Relaxed structures: InGa6Sb7

In InGa6Sb7, every Ga atom was replaced by B or Al. Each began in the structure of InGa6Sb7, and the atoms and the lattice relaxed within its symmetry.

InGa6Sb7 (R3), relaxed in LDA (our DFT code):
{"group": "R3", "cell": {"a": 11.424, "c": 10.574}, "sites": [["Ga", "9b", 0.046, 0.8086, 0.3774], ["Ga", "9b", 0.1418, 0.429, 0.7178], ["In", "3a", 0, 0, 0.7148], ["Sb", "3a", 0, 0, 0.4523], ["Sb", "9b", 0.0463, 0.8079, 0.129], ["Sb", "9b", 0.1355, 0.417, 0.4701]]}

InB6Sb7 (R3), relaxed in PBEsol (VASP):
{"group": "R3", "cell": {"a": 10.105, "c": 9.386}, "sites": [["B", "9b", 0.0436, 0.8071, 0.3704], ["B", "9b", 0.1394, 0.4295, 0.7243], ["In", "3a", 0, 0, 0.7139], ["Sb", "3a", 0, 0, 0.4268], ["Sb", "9b", 0.0442, 0.8048, 0.126], ["Sb", "9b", 0.12, 0.3943, 0.4825]]}

InB6Sb7 (R3), relaxed in r2SCAN (our DFT code):
{"group": "R3", "cell": {"a": 10.152, "c": 9.426}, "sites": [["B", "9b", 0.0435, 0.8076, 0.3706], ["B", "9b", 0.1391, 0.4293, 0.7239], ["In", "3a", 0, 0, 0.7141], ["Sb", "3a", 0, 0, 0.4277], ["Sb", "9b", 0.0443, 0.8049, 0.1262], ["Sb", "9b", 0.1203, 0.3951, 0.4819]]}

InB6Sb7 (R3), relaxed in LDA (our DFT code):
{"group": "R3", "cell": {"a": 10.008, "c": 9.296}, "sites": [["B", "9b", 0.0436, 0.8072, 0.3704], ["B", "9b", 0.1393, 0.4294, 0.7242], ["In", "3a", 0, 0, 0.7139], ["Sb", "3a", 0, 0, 0.4269], ["Sb", "9b", 0.0441, 0.8048, 0.126], ["Sb", "9b", 0.12, 0.3943, 0.4824]]}

InAl6Sb7 (R3), relaxed in PBEsol (VASP):
{"group": "R3", "cell": {"a": 11.627, "c": 10.765}, "sites": [["Al", "9b", 0.0462, 0.8086, 0.378], ["Al", "9b", 0.142, 0.429, 0.7171], ["In", "3a", 0, 0, 0.7147], ["Sb", "3a", 0, 0, 0.4537], ["Sb", "9b", 0.0464, 0.8081, 0.1293], ["Sb", "9b", 0.1361, 0.4181, 0.4694]]}

InAl6Sb7 (R3), relaxed in r2SCAN (our DFT code):
{"group": "R3", "cell": {"a": 11.649, "c": 10.787}, "sites": [["Al", "9b", 0.0461, 0.8086, 0.378], ["Al", "9b", 0.1419, 0.429, 0.7171], ["In", "3a", 0, 0, 0.7147], ["Sb", "3a", 0, 0, 0.4531], ["Sb", "9b", 0.0463, 0.808, 0.1293], ["Sb", "9b", 0.1357, 0.4176, 0.4696]]}

InAl6Sb7 (R3), relaxed in LDA (our DFT code):
{"group": "R3", "cell": {"a": 11.509, "c": 10.656}, "sites": [["Al", "9b", 0.0461, 0.8085, 0.3781], ["Al", "9b", 0.1421, 0.429, 0.717], ["In", "3a", 0, 0, 0.7147], ["Sb", "3a", 0, 0, 0.4538], ["Sb", "9b", 0.0464, 0.8082, 0.1294], ["Sb", "9b", 0.1361, 0.4182, 0.4694]]}

InAl6Sb7 (R3), held on the lattice of InGa6Sb7, relaxed in HSE06 (our DFT code):
{"group": "R3", "cell": {"a": 11.591, "c": 10.732}, "sites": [["Al", "9b", 0.0461, 0.8086, 0.3779], ["Al", "9b", 0.142, 0.429, 0.7172], ["In", "3a", 0, 0, 0.7147], ["Sb", "3a", 0, 0, 0.4532], ["Sb", "9b", 0.0463, 0.808, 0.1293], ["Sb", "9b", 0.1358, 0.4177, 0.4696]]}

InAl6Sb7 (R3), held on the lattice of InGa6Sb7, relaxed in PBEsol (VASP):
{"group": "R3", "cell": {"a": 11.549, "c": 10.689}, "sites": [["Al", "9b", 0.0461, 0.8085, 0.3779], ["Al", "9b", 0.1421, 0.429, 0.7172], ["In", "3a", 0, 0, 0.7147], ["Sb", "3a", 0, 0, 0.4536], ["Sb", "9b", 0.0464, 0.8081, 0.1292], ["Sb", "9b", 0.1361, 0.418, 0.4695]]}

InAl6Sb7 (R3), held on the lattice of InGa6Sb7, relaxed in r2SCAN (our DFT code):
{"group": "R3", "cell": {"a": 11.582, "c": 10.724}, "sites": [["Al", "9b", 0.0461, 0.8086, 0.3779], ["Al", "9b", 0.142, 0.429, 0.7172], ["In", "3a", 0, 0, 0.7147], ["Sb", "3a", 0, 0, 0.453], ["Sb", "9b", 0.0463, 0.808, 0.1293], ["Sb", "9b", 0.1357, 0.4175, 0.4697]]}

InAl6Sb7 (R3), held on the lattice of InGa6Sb7, relaxed in LDA (our DFT code):
{"group": "R3", "cell": {"a": 11.422, "c": 10.577}, "sites": [["Al", "9b", 0.0461, 0.8085, 0.3779], ["Al", "9b", 0.1422, 0.429, 0.7172], ["In", "3a", 0, 0, 0.7147], ["Sb", "3a", 0, 0, 0.4536], ["Sb", "9b", 0.0465, 0.8082, 0.1293], ["Sb", "9b", 0.136, 0.418, 0.4695]]}
